Relaxed structures: LaPdGa6

In LaPdGa6, every La atom was replaced by Li, Ag or Ce. Each began in the structure of LaPdGa6, and the atoms and the lattice relaxed within its symmetry.

CePdGa6 (P4/mmm), spin-polarized, relaxed in PBE (GPAW):
{"group": "P4/mmm", "cell": {"a": 4.387, "c": 7.969}, "sites": [["Ce", "1a", 0, 0, 0], ["Ga", "2h", 0.5, 0.5, 0.1503], ["Ga", "4i", 0, 0.5, 0.3274], ["Pd", "1b", 0, 0, 0.5]]}
